Relaxed structures: CaSn

Films of CaSn with (010) faces were cut to different thicknesses. Each has the bulk's composition, and bare surfaces. The in-plane lattice was held at the bulk's, and all atoms relaxed.

The (010) surface of CaSn (Cmcm), 5.7 Å film, relaxed in PBEsol (VASP):
4
Lattice="4.3301 0 0 0 4.7386 0 0 0 16.0783" pbc="T T F"
Ca 3.248 2.369 6.625
Sn 1.083 0 7.025
Sn 3.248 0 9.054
Ca 1.083 2.369 9.453

The (010) surface of CaSn (Cmcm), 11.5 Å film, relaxed in PBEsol (VASP):
8
Lattice="4.3301 0 0 0 4.7386 0 0 0 21.8054" pbc="T T F"
Ca 3.248 2.369 6.634
Sn 1.083 0 7.006
Sn 3.248 0 8.996
Ca 1.083 2.369 9.584
Ca 3.248 0 12.221
Sn 1.083 2.369 12.81
Sn 3.248 2.369 14.8
Ca 1.083 0 15.172

The (010) surface of CaSn (Cmcm), 17.2 Å film, relaxed in PBEsol (VASP):
12
Lattice="4.3301 0 0 0 4.7386 0 0 0 27.5325" pbc="T T F"
Ca 3.248 2.369 6.628
Sn 1.083 0 6.998
Sn 3.248 0 8.988
Ca 1.083 2.369 9.587
Ca 3.248 0 12.227
Sn 1.083 2.369 12.789
Sn 3.248 2.369 14.744
Ca 1.083 0 15.305
Ca 3.248 2.369 17.946
Sn 1.083 0 18.545
Sn 3.248 0 20.534
Ca 1.083 2.369 20.905

The (010) surface of CaSn (Cmcm), 22.9 Å film, relaxed in PBEsol (VASP):
16
Lattice="4.3301 0 0 0 4.7386 0 0 0 33.2597" pbc="T T F"
Ca 3.248 2.369 6.63
Sn 1.083 0 7
Sn 3.248 0 8.989
Ca 1.083 2.369 9.585
Ca 3.248 0 12.229
Sn 1.083 2.369 12.786
Sn 3.248 2.369 14.737
Ca 1.083 0 15.307
Ca 3.248 2.369 17.953
Sn 1.083 0 18.522
Sn 3.248 0 20.474
Ca 1.083 2.369 21.03
Ca 3.248 0 23.675
Sn 1.083 2.369 24.271
Sn 3.248 2.369 26.26
Ca 1.083 0 26.629
